CaMg2Ag3 (P4/mmm)

This crystal was built from CaMg2Au3 (P4/mmm) by replacing Au by Ag.

How was it computed?
r2SCAN: meta-GGA DFT (our DFT code), gave the structure
HSE06: hybrid DFT (our DFT code), relaxed for itself
PBEsol: plane-wave DFT (our DFT code), relaxed for itself
PET-OMat-S: machine-learned potential, relaxed for itself

Computing times, on virtual CPUs of a shared AMD EPYC server
Method | k-points | One run
r2SCAN (our DFT code) | 12×12×4 | 49 s on 1 CPU
PBEsol (our DFT code) | 12×12×4 | 38 s on 1 CPU
rMS-RPBEl (VASP) | 12×12×4 | not given
r2SCAN+SOC (our DFT code) | 12×12×4 | 86 s on 2 CPUs
HSE12 (our DFT code) | 10×10×3 | 49 s on 6 CPUs
HSE06 (our DFT code) | 10×10×3 | 45 s on 6 CPUs
PET-OMat-S | n/a | under 1 s on 1 CPU
One run is the wall time to compute the 6-atom cell from scratch, at fixed geometry with those k-points, plus any analysis of its bands, orbitals and charges, which differs between methods.

HSE06 tends to make a metal's bands too wide and its moments too large, so a GGA is often nearer to measurement. The density of states is a broadened average over interpolated bands, and can be 20% or more from the value at the Fermi level itself.

Where are the atoms?
data_CaMg2Ag3
_symmetry_space_group_name_H-M 'P4/mmm'
_symmetry_Int_Tables_number 123
_cell_length_a 3.431
_cell_length_b 3.431
_cell_length_c 10.363
_cell_angle_alpha 90
_cell_angle_beta 90
_cell_angle_gamma 90
loop_
_atom_site_label
_atom_site_fract_x
_atom_site_fract_y
_atom_site_fract_z
Mg1 0 0 0.3458
Ca1 0 0 0
Ag1 0.5 0.5 0.5
Ag2 0.5 0.5 0.2017

What is known of its stability?
At 0 K, r2SCAN finds no imaginary vibration at the zone centre, though PBEsol finds almost no stiffness against one strain.

What does the calculation predict?
Property | r2SCAN | HSE06 | PBEsol | PET-OMat-S
Formation energy (eV/atom) | −0.211 | −0.215 | −0.244 | −0.254
Volume per atom (Å³) | 20.33 | 20.91 | 19.83 | 20.89
Bulk modulus (GPa) | n/a | 51 | n/a | 51
Density of states at E_F (states/eV per atom) | 0.37 | 0.32 | 0.39 | n/a
Shear modulus (GPa) | n/a | 22 | n/a | 21
Debye temperature from elasticity (K) | n/a | 242 | n/a | 239
Highest phonon at Γ (cm⁻¹) | 227 | 207 | 232 | 217

It has no band gap in r2SCAN. It has none in HSE12 or HSE06 either.